Relaxed structures: TiF2

In TiF2, a fraction x of the Ti atoms was replaced by Zr. Every composition used one cell of 12 atoms with 4 of these sites, and the atoms and the lattice relaxed.

TiF2 (R3m), relaxed in vdW-DF3-opt2 (Quantum ESPRESSO):
{"group": "R3m", "cell": {"a": 2.828, "c": 14.948}, "sites": [["F", "3a", 0, 0, 0.2474], ["F", "3a", 0, 0, 0.4193], ["Ti", "3a", 0, 0, 0.0001]]}

TiF2 (R3m), relaxed in LDA (SIESTA):
{"group": "R3m", "cell": {"a": 2.787, "c": 14.298}, "sites": [["F", "3a", 0, 0, 0.2448], ["F", "3a", 0, 0, 0.4219], ["Ti", "3a", 0, 0, 0.0001]]}

ZrTi3F8 (R3m), relaxed in rVV10 (our DFT code):
{"group": "R3m", "cell": {"a": 5.876, "c": 14.943}, "sites": [["F", "3a", 0, 0, 0.5812], ["F", "3a", 0, 0, 0.753], ["F", "9b", 0.1727, 0.3455, 0.911], ["F", "9b", 0.1729, 0.3458, 0.0886], ["Ti", "9b", 0.1679, 0.3359, 0.3333], ["Zr", "3a", 0, 0, 0.9999]]}

ZrTi3F8 (R3m), relaxed in r2SCAN+D3(BJ) (our DFT code):
{"group": "R3m", "cell": {"a": 5.78, "c": 14.904}, "sites": [["F", "3a", 0, 0, 0.582], ["F", "3a", 0, 0, 0.7521], ["F", "9b", 0.173, 0.3461, 0.9118], ["F", "9b", 0.1732, 0.3465, 0.0879], ["Ti", "9b", 0.1678, 0.3356, 0.3333], ["Zr", "3a", 0, 0, 0.9999]]}

ZrTiF4 (Pm), relaxed in HSE06+D3 (VASP):
{"group": "Pm", "cell": {"a": 5.1, "b": 2.96, "c": 5.362, "beta": 108.93}, "sites": [["F", "1a", 0.0691, 0, 0.745], ["F", "1a", 0.2432, 0, 0.2562], ["F", "1b", 0.5863, 0.5, 0.7342], ["F", "1b", 0.7675, 0.5, 0.2642], ["Ti", "1b", 0.0019, 0.5, 0.9999], ["Zr", "1a", 0.4983, 0, 0.9998]]}

ZrTiF4 (Pm), relaxed in rVV10 (our DFT code):
{"group": "Pm", "cell": {"a": 5.186, "b": 3.01, "c": 5.291, "beta": 109.47}, "sites": [["F", "1a", 0.5849, 0, 0.7253], ["F", "1a", 0.7715, 0, 0.2725], ["F", "1b", 0.0655, 0.5, 0.7374], ["F", "1b", 0.2446, 0.5, 0.2644], ["Ti", "1a", 0.0015, 0, 0.9999], ["Zr", "1b", 0.4983, 0.5, 0.9997]]}

ZrTiF4 (Pm), relaxed in r2SCAN+D3(BJ) (our DFT code):
{"group": "Pm", "cell": {"a": 5.108, "b": 2.962, "c": 5.277, "beta": 109.21}, "sites": [["F", "1a", 0.5866, 0, 0.728], ["F", "1a", 0.7714, 0, 0.27], ["F", "1b", 0.0659, 0.5, 0.7403], ["F", "1b", 0.2428, 0.5, 0.2613], ["Ti", "1a", 0.0012, 0, 0.9999], ["Zr", "1b", 0.4985, 0.5, 0.9997]]}

ZrTiF4 (Pm), relaxed in vdW-DF3-opt2 (Quantum ESPRESSO):
{"group": "Pm", "cell": {"a": 5.118, "b": 2.968, "c": 5.297, "beta": 109.2}, "sites": [["F", "1a", 0.0658, 0, 0.7403], ["F", "1a", 0.2429, 0, 0.2613], ["F", "1b", 0.5864, 0.5, 0.7276], ["F", "1b", 0.7716, 0.5, 0.2704], ["Ti", "1b", 0.0009, 0.5, 0.9999], ["Zr", "1a", 0.4988, 0, 0.9997]]}

ZrTiF4 (Pm), relaxed in LDA (SIESTA):
{"group": "Pm", "cell": {"a": 5.053, "b": 2.927, "c": 5.088, "beta": 109.72}, "sites": [["F", "1a", 0.586, 0, 0.7197], ["F", "1a", 0.776, 0, 0.2778], ["F", "1b", 0.0618, 0.5, 0.7337], ["F", "1b", 0.2434, 0.5, 0.2684], ["Ti", "1a", 0.0005, 0, 0], ["Zr", "1b", 0.4989, 0.5, 0.9996]]}

Zr3TiF8 (R3m), relaxed in rVV10 (our DFT code):
{"group": "R3m", "cell": {"a": 6.123, "c": 14.994}, "sites": [["F", "3a", 0, 0, 0.5722], ["F", "3a", 0, 0, 0.76], ["F", "9b", 0.011, 0.5055, 0.5768], ["F", "9b", 0.0116, 0.5058, 0.7568], ["Ti", "3a", 0, 0, 0], ["Zr", "9b", 0.0008, 0.5004, 0.9999]]}

Zr3TiF8 (R3m), relaxed in r2SCAN+D3(BJ) (our DFT code):
{"group": "R3m", "cell": {"a": 6.032, "c": 15.005}, "sites": [["F", "3a", 0, 0, 0.0733], ["F", "3a", 0, 0, 0.259], ["F", "9b", 0.0118, 0.5059, 0.0779], ["F", "9b", 0.0124, 0.5062, 0.2557], ["Ti", "3a", 0, 0, 0.5], ["Zr", "9b", 0.0006, 0.5003, 0.4999]]}

ZrF2 (R3m), relaxed in HSE06+D3 (VASP):
{"group": "R3m", "cell": {"a": 3.07, "c": 15.375}, "sites": [["F", "3a", 0, 0, 0.2445], ["F", "3a", 0, 0, 0.4222], ["Zr", "3a", 0, 0, 0.0001]]}

ZrF2 (R3m), relaxed in rVV10 (our DFT code):
{"group": "R3m", "cell": {"a": 3.118, "c": 15.023}, "sites": [["F", "3a", 0, 0, 0.2409], ["F", "3a", 0, 0, 0.4258], ["Zr", "3a", 0, 0, 0.0001]]}

ZrF2 (R3m), relaxed in r2SCAN+D3(BJ) (our DFT code):
{"group": "R3m", "cell": {"a": 3.074, "c": 15.058}, "sites": [["F", "3a", 0, 0, 0.2422], ["F", "3a", 0, 0, 0.4245], ["Zr", "3a", 0, 0, 0.0001]]}

ZrF2 (R3m), relaxed in vdW-DF3-opt2 (Quantum ESPRESSO):
{"group": "R3m", "cell": {"a": 3.076, "c": 15.101}, "sites": [["F", "3a", 0, 0, 0.5752], ["F", "3a", 0, 0, 0.7581], ["Zr", "3a", 0, 0, 0.9999]]}

ZrF2 (R3m), relaxed in LDA (SIESTA):
{"group": "R3m", "cell": {"a": 3.04, "c": 14.421}, "sites": [["F", "3a", 0, 0, 0.2392], ["F", "3a", 0, 0, 0.4274], ["Zr", "3a", 0, 0, 0.0001]]}
